Relaxed structures: Na2SiO3

One point defect at a time was put into Na2SiO3: O vacancy (4-fold site); Na vacancy. The perfect cell has 36 atoms. Its lattice was held, and the atoms relaxed.

A neutral O vacancy (4-fold site) in Na2SiO3 (Cmc21), 36-atom cell, relaxed in PBEsol (Quantum ESPRESSO):
35
Lattice="-5.2799 3.0546 -4.824 5.2799 3.0546 -4.824 0 -6.1091 -4.824" pbc="T T T"
O 0 0.513 -13.88
Si 0 0.961 -12.244
O 0 -0.515 -11.443
Si 0 -0.942 -9.808
Si 0 5.129 -9.841
Na -3.57 -0.999 -9.695
Na 3.57 -0.999 -9.695
Na -1.748 2.066 -9.632
Na 1.748 2.066 -9.632
O -1.381 -1.728 -9.545
O 1.381 -1.728 -9.545
O 0 0.525 -8.989
O -1.35 -4.466 -7.398
O 1.35 -4.466 -7.398
Si 0 1.013 -7.364
Na -1.736 4.062 -7.272
Na 1.736 4.062 -7.272
Na -1.693 -2.069 -7.216
Na 1.693 -2.069 -7.216
Na -3.514 0.96 -7.225
Na 3.514 0.96 -7.225
O -3.898 -1.312 -7.15
O 3.898 -1.312 -7.15
O -1.374 1.816 -7.125
O 1.374 1.816 -7.125
O 0 -0.408 -6.483
Si 0 -0.874 -4.825
Na -1.805 2.13 -4.847
Na 1.805 2.13 -4.847
O -1.368 -1.749 -4.698
O 1.368 -1.749 -4.698
O -3.91 1.281 -4.738
O 3.91 1.281 -4.738
Si 0 0.773 -2.84
O 0 -0.58 -1.826

A neutral Na vacancy in Na2SiO3 (Cmc21), 36-atom cell, spin-polarized, relaxed in PBEsol (Quantum ESPRESSO):
35
Lattice="-5.2799 3.0546 -4.824 5.2799 3.0546 -4.824 0 -6.1091 -4.824" pbc="T T T"
O 0.02 0.49 -13.842
Si 0.024 0.943 -12.233
O -0.008 -0.553 -11.452
Si 0.077 -0.964 -9.824
Si 0.015 5.154 -9.846
O 1.485 -1.701 -9.559
Na 3.666 -0.982 -9.636
Na -1.728 2.079 -9.647
Na 1.754 2.051 -9.612
O -1.19 -1.9 -9.525
O -0.008 0.518 -9.058
Na -3.546 0.876 -7.399
Si -0.035 0.972 -7.429
O 1.361 -4.32 -7.349
Na -1.801 -2.062 -7.32
O 3.933 -1.298 -7.151
Na 3.531 0.978 -7.219
O -1.4 1.791 -7.199
Na 1.744 4.033 -7.244
Na -1.805 4.072 -7.176
O -1.382 -4.337 -7.11
Na 1.762 -2.121 -7.103
O 1.348 1.748 -7.142
O -3.914 -1.337 -7.009
O -0.094 -0.515 -6.661
Si -0.047 -0.921 -5.026
Na -1.829 2.075 -4.898
O 1.379 -1.592 -4.759
O 3.908 1.307 -4.791
Na 1.731 2.088 -4.838
O -1.367 -1.781 -4.705
O -3.926 1.252 -4.735
O -0.15 0.561 -4.257
Si -0.018 0.983 -2.624
O 0.045 -0.492 -1.827
